Relaxed structures: ZrTa2

In ZrTa2, every Zr atom was replaced by Sc or Nb. Each began in the structure of ZrTa2, and the atoms and the lattice relaxed within its symmetry.

ZrTa2 (Fd-3m), relaxed in LDA (GPAW):
{"group": "Fd-3m", "origin": 2, "cell": {"a": 7.717}, "sites": [["Ta", "16d", 0, 0, 0.5], ["Zr", "8a", 0.125, 0.125, 0.125]]}

ZrTa2 (Fd-3m), relaxed in rMS-RPBEl (VASP):
{"group": "Fd-3m", "origin": 2, "cell": {"a": 7.826}, "sites": [["Ta", "16d", 0, 0, 0.5], ["Zr", "8a", 0.125, 0.125, 0.125]]}

ZrTa2 (Fd-3m), relaxed in SCAN (GPAW):
{"group": "Fd-3m", "origin": 2, "cell": {"a": 7.793}, "sites": [["Ta", "16d", 0, 0, 0.5], ["Zr", "8a", 0.125, 0.125, 0.125]]}

ZrTa2 (Fd-3m), relaxed in HSE06 (our DFT code):
{"group": "Fd-3m", "origin": 2, "cell": {"a": 7.85}, "sites": [["Ta", "16d", 0, 0, 0.5], ["Zr", "8a", 0.125, 0.125, 0.125]]}

ScTa2 (Fd-3m), unstable to distortion according to a learned potential, relaxed in r2SCAN (our DFT code):
{"group": "Fd-3m", "origin": 2, "cell": {"a": 7.9}, "sites": [["Sc", "8a", 0.125, 0.125, 0.125], ["Ta", "16d", 0, 0, 0.5]]}

ScTa2 (Fd-3m), unstable to distortion according to a learned potential, relaxed in PBEsol (our DFT code):
{"group": "Fd-3m", "origin": 2, "cell": {"a": 7.826}, "sites": [["Sc", "8a", 0.125, 0.125, 0.125], ["Ta", "16d", 0, 0, 0.5]]}

ScTa2 (Fd-3m), unstable to distortion according to a learned potential, relaxed in LDA (GPAW):
{"group": "Fd-3m", "origin": 2, "cell": {"a": 7.749}, "sites": [["Sc", "8a", 0.125, 0.125, 0.125], ["Ta", "16d", 0, 0, 0.5]]}

ScTa2 (Fd-3m), unstable to distortion according to a learned potential, relaxed in rMS-RPBEl (VASP):
{"group": "Fd-3m", "origin": 2, "cell": {"a": 7.886}, "sites": [["Sc", "8a", 0.125, 0.125, 0.125], ["Ta", "16d", 0, 0, 0.5]]}

ScTa2 (Fd-3m), unstable to distortion according to a learned potential, relaxed in SCAN (GPAW):
{"group": "Fd-3m", "origin": 2, "cell": {"a": 7.837}, "sites": [["Sc", "8a", 0.125, 0.125, 0.125], ["Ta", "16d", 0, 0, 0.5]]}

ScTa2 (Fd-3m), unstable to distortion according to a learned potential, relaxed in HSE06 (our DFT code):
{"group": "Fd-3m", "origin": 2, "cell": {"a": 7.912}, "sites": [["Sc", "8a", 0.125, 0.125, 0.125], ["Ta", "16d", 0, 0, 0.5]]}

NbTa2 (Fd-3m), relaxed in PBEsol (our DFT code):
{"group": "Fd-3m", "origin": 2, "cell": {"a": 7.621}, "sites": [["Nb", "8a", 0.125, 0.125, 0.125], ["Ta", "16d", 0, 0, 0.5]]}

NbTa2 (Fd-3m), relaxed in LDA (GPAW):
{"group": "Fd-3m", "origin": 2, "cell": {"a": 7.559}, "sites": [["Nb", "8a", 0.125, 0.125, 0.125], ["Ta", "16d", 0, 0, 0.5]]}

NbTa2 (Fd-3m), relaxed in rMS-RPBEl (VASP):
{"group": "Fd-3m", "origin": 2, "cell": {"a": 7.649}, "sites": [["Nb", "8a", 0.125, 0.125, 0.125], ["Ta", "16d", 0, 0, 0.5]]}

NbTa2 (Fd-3m), relaxed in SCAN (GPAW):
{"group": "Fd-3m", "origin": 2, "cell": {"a": 7.623}, "sites": [["Nb", "8a", 0.125, 0.125, 0.125], ["Ta", "16d", 0, 0, 0.5]]}

NbTa2 (Fd-3m), relaxed in HSE06 (our DFT code):
{"group": "Fd-3m", "origin": 2, "cell": {"a": 7.658}, "sites": [["Nb", "8a", 0.125, 0.125, 0.125], ["Ta", "16d", 0, 0, 0.5]]}

NbTa2 (Fd-3m), held on the lattice of ZrTa2, relaxed in r2SCAN (our DFT code):
{"group": "Fd-3m", "origin": 2, "cell": {"a": 7.851}, "sites": [["Nb", "8a", 0.125, 0.125, 0.125], ["Ta", "16d", 0, 0, 0.5]]}

NbTa2 (Fd-3m), held on the lattice of ZrTa2, relaxed in PBEsol (our DFT code):
{"group": "Fd-3m", "origin": 2, "cell": {"a": 7.783}, "sites": [["Nb", "8a", 0.125, 0.125, 0.125], ["Ta", "16d", 0, 0, 0.5]]}

NbTa2 (Fd-3m), held on the lattice of ZrTa2, relaxed in LDA (GPAW):
{"group": "Fd-3m", "origin": 2, "cell": {"a": 7.717}, "sites": [["Nb", "8a", 0.125, 0.125, 0.125], ["Ta", "16d", 0, 0, 0.5]]}

NbTa2 (Fd-3m), held on the lattice of ZrTa2, relaxed in rMS-RPBEl (VASP):
{"group": "Fd-3m", "origin": 2, "cell": {"a": 7.826}, "sites": [["Nb", "8a", 0.125, 0.125, 0.125], ["Ta", "16d", 0, 0, 0.5]]}

NbTa2 (Fd-3m), held on the lattice of ZrTa2, relaxed in SCAN (GPAW):
{"group": "Fd-3m", "origin": 2, "cell": {"a": 7.793}, "sites": [["Nb", "8a", 0.125, 0.125, 0.125], ["Ta", "16d", 0, 0, 0.5]]}

NbTa2 (Fd-3m), held on the lattice of ZrTa2, relaxed in HSE06 (our DFT code):
{"group": "Fd-3m", "origin": 2, "cell": {"a": 7.85}, "sites": [["Nb", "8a", 0.125, 0.125, 0.125], ["Ta", "16d", 0, 0, 0.5]]}
